Relaxed structures: Na3MnCPO7

A uniaxial stress strained Na3MnCPO7 along [010]. Positive strain is tensile. The atoms and the rest of the lattice relaxed, so that the only stress is the imposed one.

Na3MnCPO7 (P21/m), -1.6% uniaxial strain along [010], spin-polarized, relaxed in PBEsol (GPAW):
{"group": "P2_1/m", "cell": {"a": 5.157, "b": 6.63, "c": 9.032, "beta": 90.34}, "sites": [["C", "2e", 0.2611, 0.25, 0.9382], ["Mn", "2e", 0.2253, 0.25, 0.6355], ["Na", "2e", 0.2426, 0.75, 0.9176], ["Na", "4f", 0.2462, 0.5006, 0.2574], ["O", "2e", 0.0334, 0.25, 0.8773], ["O", "2e", 0.1716, 0.75, 0.4323], ["O", "2e", 0.2856, 0.25, 0.0805], ["O", "2e", 0.4007, 0.25, 0.4288], ["O", "2e", 0.465, 0.25, 0.8549], ["O", "4f", 0.2156, 0.5629, 0.6824], ["P", "2e", 0.2971, 0.75, 0.589]]}

Na3MnCPO7 (P21/m), -0.8% uniaxial strain along [010], spin-polarized, relaxed in PBEsol (GPAW):
{"group": "P2_1/m", "cell": {"a": 5.151, "b": 6.684, "c": 9.007, "beta": 90.32}, "sites": [["C", "2e", 0.2613, 0.25, 0.9381], ["Mn", "2e", 0.2254, 0.25, 0.6363], ["Na", "2e", 0.2422, 0.75, 0.9176], ["Na", "4f", 0.2464, 0.5, 0.2582], ["O", "2e", 0.0336, 0.25, 0.8767], ["O", "2e", 0.171, 0.75, 0.432], ["O", "2e", 0.2853, 0.25, 0.0808], ["O", "2e", 0.4004, 0.25, 0.4293], ["O", "2e", 0.4656, 0.25, 0.8546], ["O", "4f", 0.2162, 0.5637, 0.6825], ["P", "2e", 0.2969, 0.75, 0.5891]]}

Na3MnCPO7 (P21/m), +0.8% uniaxial strain along [010], spin-polarized, relaxed in PBEsol (GPAW):
{"group": "P2_1/m", "cell": {"a": 5.139, "b": 6.791, "c": 8.961, "beta": 90.27}, "sites": [["C", "2e", 0.2617, 0.25, 0.938], ["Mn", "2e", 0.2255, 0.25, 0.6376], ["Na", "2e", 0.2414, 0.75, 0.9176], ["Na", "4f", 0.2469, 0.001, 0.2598], ["O", "2e", 0.0341, 0.25, 0.8756], ["O", "2e", 0.17, 0.75, 0.4314], ["O", "2e", 0.285, 0.25, 0.0814], ["O", "2e", 0.4, 0.25, 0.4301], ["O", "2e", 0.4667, 0.25, 0.8539], ["O", "4f", 0.2171, 0.5655, 0.6825], ["P", "2e", 0.2965, 0.75, 0.5894]]}

Na3MnCPO7 (P21/m), +1.6% uniaxial strain along [010], spin-polarized, relaxed in PBEsol (GPAW):
{"group": "P2_1/m", "cell": {"a": 5.133, "b": 6.845, "c": 8.939, "beta": 90.25}, "sites": [["C", "2e", 0.2621, 0.25, 0.938], ["Mn", "2e", 0.2256, 0.25, 0.6381], ["Na", "2e", 0.2409, 0.75, 0.9177], ["Na", "4f", 0.2472, 0.0016, 0.2606], ["O", "2e", 0.0345, 0.25, 0.8751], ["O", "2e", 0.1694, 0.75, 0.4311], ["O", "2e", 0.2849, 0.25, 0.0817], ["O", "2e", 0.3998, 0.25, 0.4306], ["O", "2e", 0.4673, 0.25, 0.8536], ["O", "4f", 0.2175, 0.5664, 0.6826], ["P", "2e", 0.2963, 0.75, 0.5895]]}

Na3MnCPO7 (P21/m), +1.6% uniaxial strain along [010], other dimensions held, spin-polarized, relaxed in PBEsol (GPAW):
{"group": "P2_1/m", "cell": {"a": 5.145, "b": 6.845, "c": 8.984, "beta": 90.3}, "sites": [["C", "2e", 0.2614, 0.25, 0.9376], ["Mn", "2e", 0.2254, 0.25, 0.638], ["Na", "2e", 0.2412, 0.75, 0.9174], ["Na", "4f", 0.2473, 0.0017, 0.2607], ["O", "2e", 0.034, 0.25, 0.8752], ["O", "2e", 0.1689, 0.75, 0.4314], ["O", "2e", 0.2849, 0.25, 0.0806], ["O", "2e", 0.4006, 0.25, 0.4312], ["O", "2e", 0.4658, 0.25, 0.8533], ["O", "4f", 0.2176, 0.5665, 0.6818], ["P", "2e", 0.2962, 0.75, 0.589]]}
